Tetragonal CaMgLaAg from first principles

The starting structure is a calculated one from the Alexandria database (agm005210757).

Structure relaxed by r2SCAN in our DFT code. Also run on that structure: the hybrid HSE06 (our DFT code) and the hybrid HISS+SOC (our DFT code). Relaxed separately: PBEsol (our DFT code).

Computing times, on virtual CPUs of a shared AMD EPYC server
Method | k-points | One run
r2SCAN (our DFT code) | 10×10×5 | 45 s on 1 CPU
r2SCAN (VASP) | 10×10×5 | not given
PBEsol (our DFT code) | 10×10×5 | 27 s on 1 CPU
mBEEF (VASP) | 10×10×5 | not given
r2SCAN+SOC (our DFT code) | 10×10×5 | 78 s on 1 CPU
HSE06 (our DFT code) | 10×10×5 | 52 s on 6 CPUs
HISS+SOC (our DFT code) | 10×10×5 | 3.6 min on 16 CPUs
One run is the wall time to compute the 4-atom cell from scratch, at fixed geometry with those k-points, plus any analysis of its bands, orbitals and charges, which differs between methods.

The Fermi velocity is from interpolated bands, which at times puts it 10 to 20% too low. HSE06 tends to make a metal's bands too wide and its moments too large, so a GGA is often nearer to measurement. HISS+SOC tends to make a metal's bands too wide and its moments too large, so a GGA is often nearer to measurement. HISS is a doubly range-separated hybrid on PBE, with exact exchange only at middle range. The density of states is a broadened average over interpolated bands, and can be 20% or more from the value at the Fermi level itself.

The crystal is tetragonal (P4mm). Its primitive cell in extended XYZ format, in Å:
4
Lattice="0 -3.8336 0 -3.8336 0 0 0 0 -7.8255" pbc="T T T"
Mg -1.917 -1.917 -2.047
Ca 0 0 -7.811
Ag -1.917 -1.917 -6.041
La 0 0 -4.189

Property | r2SCAN | HSE06 | PBEsol | HISS+SOC
Formation energy (eV/atom) | −0.185 | n/a | −0.174 | n/a
Volume per atom (Å³) | 28.75 | n/a | 27.53 | n/a
Bulk modulus (GPa) | n/a | n/a | 37 | n/a
Density of states at E_F (states/eV per atom) | 0.78 | 0.67 | 0.82 | 0.64
Highest phonon at Γ (cm⁻¹) | n/a | n/a | 197 | n/a
Mean Fermi velocity (10⁵ m/s) | 3.5 | 4.1 | 3.4 | 4.2

It has no band gap in r2SCAN. It has none in HSE06 or HISS+SOC either.

At 0 K, PBEsol finds no imaginary vibration at the zone centre.